Orthorhombic InBiTe from first principles

The starting structure is a calculated one from the Open Quantum Materials Database.

Method
Structure relaxed by r2SCAN in our DFT code. Relaxed separately: PBEsol (our DFT code) and the machine-learned potential MACE-MPA-0+D3(BJ).

Computing times, on virtual CPUs of a shared Intel Xeon server
Method | k-points | One run
r2SCAN (our DFT code) | 2×5×5 | 2.2 min on 2 CPUs
r2SCAN (VASP) | 2×5×5 | not given
PBEsol (our DFT code) | 2×5×5 | 94 s on 2 CPUs
LAK (VASP) | 2×5×5 | not given
r2SCAN+D4 (our DFT code) | 2×5×5 | 85 s on 2 CPUs
TASK (GPAW) | 2×5×5 | not given
B3PW91 (VASP) | 1×3×3 | not given
HSE06 (VASP) | 1×3×3 | not given
MACE-MPA-0+D3(BJ) | n/a | under 1 s on 1 CPU
One run is the wall time to compute the 12-atom cell from scratch, at fixed geometry with those k-points, plus any analysis of its bands, orbitals and charges, which differs between methods. Semilocal runs correct the energies, forces and stresses of HSE06 (VASP) for a coarse k-mesh, and a single run's time leaves them out.

Structure
{"space_group": "Pnma (No. 62)", "abc_angstrom": [17.432, 4.431, 5.607], "angles": [90, 90, 90], "sites": [["In", "4c", 0.1705, 0.25, 0.8592], ["Te", "4c", 0.3254, 0.25, 0.0284], ["Bi", "4c", 0.0338, 0.25, 0.1559]]}

Stability
At 0 K, PBEsol finds no imaginary vibration at the zone centre.

Properties
Property | Method and value
Formation energy (eV/atom) | r2SCAN gives −0.324, PBEsol gives −0.191, MACE-MPA-0+D3(BJ) gives −0.204
Bulk modulus (GPa) | PBEsol gives 25, MACE-MPA-0+D3(BJ) gives 23
Shear modulus (GPa) | PBEsol gives 14, MACE-MPA-0+D3(BJ) gives 12